Computed properties of V7Mo (P4/mmm)

V7Mo was built from Ta7Mo (P4/mmm) by replacing Ta by V.

Structure relaxed by r2SCAN in the program VASP. Relaxed separately: PBEsol (VASP) and the machine-learned potential PET-OMAD-S.

Computing times, on virtual CPUs of a shared AMD EPYC server
Method | k-points | One run
r2SCAN (VASP) | 8×8×6 | 4 min on 2 CPUs
PBEsol (VASP) | 8×8×6 | 3.3 min on 1 CPU
PET-OMAD-S | n/a | under 1 s on 1 CPU
One run is the wall time to compute the 8-atom cell from scratch, at fixed geometry with those k-points, plus any analysis of its bands, orbitals and charges, which differs between methods.

The density of states is a broadened average over interpolated bands, and can be 20% or more from the value at the Fermi level itself.

The crystal is tetragonal (P4/mmm). Its primitive cell in extended XYZ format, in Å:
8
Lattice="-4.2513 0 0 0 -4.2513 0 0 0 6.0044" pbc="T T T"
Mo -2.126 -2.126 3.002
V 0 0 0
V 0 0 3.002
V -2.126 -2.126 0
V 0 -2.126 1.489
V 0 -2.126 4.516
V -2.126 0 1.489
V -2.126 0 4.516

Method | Formation energy (eV/atom) | Volume per atom (Å³) | Bulk modulus (GPa) | Density of states at E_F (states/eV per atom)
r2SCAN | −0.036 | 13.57 | n/a | 1.57
PBEsol | −0.037 | 13.23 | n/a | 1.58
PET-OMAD-S | −0.040 | 13.22 | 173 | n/a

It has no band gap in r2SCAN, and the states at the Fermi level are mainly V d.

At 0 K, PET-OMAD-S finds no imaginary vibration in a supercell of 64 atoms.